Computed properties of Hf4SiGe3S4 (I-42m)

Hf4SiGe3S4 was built from HfSiS (P4/nmm) by replacing 75% of the Si by Ge in an ordered pattern.

Method
PBEsol: plane-wave DFT (VASP), gave the structure
PET-OMAD-S: machine-learned potential, relaxed for itself

Computing times, on virtual CPUs of a shared Intel Xeon server
Method | k-points | One run
PBEsol (VASP) | 6×6×6 | 3.5 min on 1 CPU
PET-OMAD-S | n/a | under 1 s on 1 CPU
One run is the wall time to compute the 12-atom cell from scratch, at fixed geometry with those k-points, plus any analysis of its bands, orbitals and charges, which differs between methods.

The formation energy's elemental references include the S8 molecule. The thermal expansion is from quasi-harmonic theory to first order, for the perfect crystal. Against 85 measured crystals, PBEsol's mean coefficient was typically 8% off in insulators and 12% in metals, mostly too low, and one time in ten a quarter off or more. The phonons were computed in supercells, with k-meshes of their own. The learned potential's expansion is only a rough guide: typically 10% off PBEsol's, and at times a third or more. The heat capacity is that of harmonic phonons and any free electrons at the static lattice, with the work of expansion. Against 97 measured crystals, PBEsol's heat capacity was typically 1.5% off, and one time in ten 5% or more.

Structure
The crystal is tetragonal (I-42m). Its primitive cell in POSCAR format:
Hf4SiGe3S4
1.0
-3.5656 3.5656 0
-3.5656 -3.5656 0
3.5656 0 7.8673
Ge Si S Hf
3 1 4 4
Direct
0 0 0
0.5 0.5 0
0 0.5 0
0.5 0 0
0.0585 0.061 0.6196
0.561 0.5585 0.6196
0.439 0.939 0.3804
0.9415 0.4415 0.3804
0.6105 0.1105 0.7256
0.1151 0.6151 0.7256
0.8849 0.8895 0.2744
0.3895 0.3849 0.2744

Stability
At 0 K, PBEsol finds no imaginary vibration at the zone centre.

Properties
Method | Formation energy (eV/atom) | Volume per atom (Å³) | Mean linear thermal expansion coefficient at 300 K (10⁻⁶/K) | Heat capacity at constant pressure at 300 K (J/(K·mol of atoms))
PBEsol | −1.201 | 16.67 | 8.65 | 23.0
PET-OMAD-S | −1.195 | 16.73 | 9.06 | 23.1

It has no band gap in PBEsol.